Computed properties of Ba2SrPbTi4O12 (Cm)

Ba2SrPbTi4O12 was modelled from BaSrTi2O6 (Cm; itself made from BaTiO3 by substitution) by replacing 50% of the Sr by Pb in an ordered pattern.

Method
We optimised the atoms and lattice with plane-wave PBE in GPAW, keeping the symmetry. We then ran the hybrid HSE06 (VASP) on the result. For comparison we relaxed it with the machine-learned potential MACE-MPA-0.

Computing times, on virtual CPUs of a shared server
Method | k-points | One run
PBE (GPAW) | 4×4×4 | 5.1 min on 8 CPUs
HSE06 (VASP) | 2×3×2 | not given
MACE-MPA-0 | n/a | 1.1 s on 1 CPU
One run is the wall time to compute the 20-atom cell from scratch, at fixed geometry with those k-points, plus any analysis of its bands, orbitals and charges, which differs between methods.

The relaxed crystal lies within 0.1 Å of the higher symmetry Imm2. In a test of crystals so near a higher symmetry, about one in twenty had stopped over 1 meV per atom short of its minimum. Spin-orbit coupling is left out of the properties listed below, though the crystal holds Pb.

Structure
Monoclinic, Cm (No. 8), with a = 16.838 Å, b = 5.714 Å, c = 5.775 Å, β = 110.0°
O 4b (0.1252, 0.251, 0.352), 4b (0.1266, 0.244, 0.857), 2a (0.7483, 0, 0.216), 2a (0.2482, 0, 0.722), 4b (0.3714, 0.251, 0.599), 4b (0.3697, 0.244, 0.100), 2a (0.9977, 0, 0.483), 2a (0.4981, 0, 0.983)
Ti 2a (0.6255, 0, 0.147), 2a (0.1269, 0, 0.642), 2a (0.8730, 0, 0.395), 2a (0.3717, 0, 0.887)
Pb 2a (0.7492, 0, 0.793)
Sr 2a (0.2489, 0, 0.268)
Ba 2a (0.4996, 0, 0.502), 2a (0.9981, 0, 0.001)

Properties
Method | Band gap (eV) | Formation energy (eV/atom) | Volume per atom (Å³) | Harmonic-mean electron mass (m_e)
PBE | 2.33 | −2.881 | 13.05 | 0.844
HSE06 | 3.69 | n/a | n/a | n/a
MACE-MPA-0 | n/a | −3.057 | 13.08 | n/a

In PBE the gap is indirect; the valence edge is mainly O p; the conduction edge is mainly Ti d. mBJ in the program VASP has no result, as it failed a test of convergence.

Stability
At 0 K, MACE-MPA-0 finds almost no stiffness against one strain. Local-orbital PBEsol+U in the program SIESTA relaxes the crystal into a higher symmetry, or very nearly so.